Relaxed structures: BaTiGe

Biaxial strain was applied to BaTiGe in the (001) plane. Positive strain is tensile. The atoms and the rest of the lattice relaxed, so that the only stress is the imposed one.

BaTiGe (P4/nmm), relaxed in r2SCAN (VASP):
{"group": "P4/nmm", "origin": 2, "cell": {"a": 4.303, "c": 10.574}, "sites": [["Ba", "2c", 0.25, 0.25, 0.7034], ["Ge", "2c", 0.25, 0.25, 0.1408], ["Ti", "2a", 0.25, 0.75, 0]]}

BaTiGe (P4/nmm), -1.6% biaxial strain in the (001) plane, relaxed in r2SCAN (VASP):
{"group": "P4/nmm", "origin": 2, "cell": {"a": 4.234, "c": 10.701}, "sites": [["Ba", "2c", 0.25, 0.25, 0.7026], ["Ge", "2c", 0.25, 0.25, 0.1425], ["Ti", "2a", 0.25, 0.75, 0]]}

BaTiGe (P4/nmm), -1.6% biaxial strain in the (001) plane, relaxed in PBE (VASP):
{"group": "P4/nmm", "origin": 2, "cell": {"a": 4.244, "c": 10.552}, "sites": [["Ba", "2c", 0.25, 0.25, 0.7004], ["Ge", "2c", 0.25, 0.25, 0.1471], ["Ti", "2a", 0.25, 0.75, 0]]}

BaTiGe (P4/nmm), -0.8% biaxial strain in the (001) plane, relaxed in r2SCAN (VASP):
{"group": "P4/nmm", "origin": 2, "cell": {"a": 4.269, "c": 10.639}, "sites": [["Ba", "2c", 0.25, 0.25, 0.7031], ["Ge", "2c", 0.25, 0.25, 0.1416], ["Ti", "2a", 0.25, 0.75, 0]]}

BaTiGe (P4/nmm), -0.8% biaxial strain in the (001) plane, relaxed in PBE (VASP):
{"group": "P4/nmm", "origin": 2, "cell": {"a": 4.279, "c": 10.489}, "sites": [["Ba", "2c", 0.25, 0.25, 0.7012], ["Ge", "2c", 0.25, 0.25, 0.1462], ["Ti", "2a", 0.25, 0.75, 0]]}

BaTiGe (P4/nmm), +0.8% biaxial strain in the (001) plane, relaxed in r2SCAN (VASP):
{"group": "P4/nmm", "origin": 2, "cell": {"a": 4.338, "c": 10.528}, "sites": [["Ba", "2c", 0.25, 0.25, 0.7042], ["Ge", "2c", 0.25, 0.25, 0.1395], ["Ti", "2a", 0.25, 0.75, 0]]}

BaTiGe (P4/nmm), +0.8% biaxial strain in the (001) plane, relaxed in PBE (VASP):
{"group": "P4/nmm", "origin": 2, "cell": {"a": 4.348, "c": 10.359}, "sites": [["Ba", "2c", 0.25, 0.25, 0.7024], ["Ge", "2c", 0.25, 0.25, 0.1443], ["Ti", "2a", 0.25, 0.75, 0]]}

BaTiGe (P4/nmm), +1.6% biaxial strain in the (001) plane, relaxed in r2SCAN (VASP):
{"group": "P4/nmm", "origin": 2, "cell": {"a": 4.372, "c": 10.47}, "sites": [["Ba", "2c", 0.25, 0.25, 0.7047], ["Ge", "2c", 0.25, 0.25, 0.1384], ["Ti", "2a", 0.25, 0.75, 0]]}

BaTiGe (P4/nmm), +1.6% biaxial strain in the (001) plane, relaxed in PBE (VASP):
{"group": "P4/nmm", "origin": 2, "cell": {"a": 4.382, "c": 10.291}, "sites": [["Ba", "2c", 0.25, 0.25, 0.7028], ["Ge", "2c", 0.25, 0.25, 0.1434], ["Ti", "2a", 0.25, 0.75, 0]]}

BaTiGe (P4/nmm), +1.6% biaxial strain in the (001) plane, other dimensions held, relaxed in r2SCAN (VASP):
{"group": "P4/nmm", "origin": 2, "cell": {"a": 4.372, "c": 10.573}, "sites": [["Ba", "2c", 0.25, 0.25, 0.7068], ["Ge", "2c", 0.25, 0.25, 0.1373], ["Ti", "2a", 0.25, 0.75, 0]]}

BaTiGe (P4/nmm), +1.6% biaxial strain in the (001) plane, other dimensions held, relaxed in PBE (VASP):
{"group": "P4/nmm", "origin": 2, "cell": {"a": 4.382, "c": 10.425}, "sites": [["Ba", "2c", 0.25, 0.25, 0.7056], ["Ge", "2c", 0.25, 0.25, 0.1417], ["Ti", "2a", 0.25, 0.75, 0]]}
